Orthorhombic Y4Bi3Sb from first principles

This crystal was derived from Y4As3Sb (Cmmm) by replacing As by Bi.

Method
Structure relaxed by r2SCAN in our DFT code. Relaxed separately: the hybrid HSE06 (our DFT code), PBEsol (our DFT code) and the machine-learned potential PET-OMat-S.

Computing times, on virtual CPUs of a shared AMD EPYC server
Method | k-points | One run
r2SCAN (our DFT code) | 5×5×9 | 59 s on 1 CPU
PBEsol (our DFT code) | 5×5×9 | 43 s on 1 CPU
r2SCAN+SOC (our DFT code) | 5×5×9 | 2.2 min on 2 CPUs
OFR2 (VASP) | 5×5×9 | not given
HSE06 (our DFT code) | 4×4×7 | 86 s on 4 CPUs
PET-OMat-S | n/a | under 1 s on 1 CPU
One run is the wall time to compute the 8-atom cell from scratch, at fixed geometry with those k-points, plus any analysis of its bands, orbitals and charges, which differs between methods.

HSE06 tends to make a metal's bands too wide and its moments too large, so a GGA is often nearer to measurement. The density of states is a broadened average over interpolated bands, and can be 20% or more from the value at the Fermi level itself.

Structure
{"space_group": "Cmmm (No. 65)", "abc_angstrom": [8.905, 12.59, 4.449], "angles": [90, 90, 90], "sites": [["Bi", "2d", 0, 0, 0.5], ["Bi", "4e", 0.25, 0.25, 0], ["Y", "4g", 0.2534, 0, 0], ["Y", "4j", 0, 0.2517, 0.5], ["Sb", "2c", 0, 0.5, 0.5]]}

Properties
Formation energy (eV/atom): r2SCAN gives −1.211, HSE06 gives −1.216, PBEsol gives −1.024, PET-OMat-S gives −0.951
Volume per atom (Å³): r2SCAN gives 31.17, HSE06 gives 30.91, PBEsol gives 29.90, PET-OMat-S gives 31.35
Bulk modulus (GPa): HSE06 gives 60, PBEsol gives 61, PET-OMat-S gives 52
Density of states at E_F (states/eV per atom): r2SCAN gives 0.11, HSE06 gives 0.09, PBEsol gives 0.15
Shear modulus (GPa): HSE06 gives 36, PBEsol gives 34, PET-OMat-S gives 27
Debye temperature from elasticity (K): HSE06 gives 233, PBEsol gives 225, PET-OMat-S gives 203
Highest phonon at Γ (cm⁻¹): r2SCAN gives 175, HSE06 gives 178, PBEsol gives 172, PET-OMat-S gives 165

It has no band gap in r2SCAN, and the states at the Fermi level are mainly Y d and Bi p. It has none in HSE06 either.

Stability
At 0 K, r2SCAN finds no imaginary vibration at the zone centre.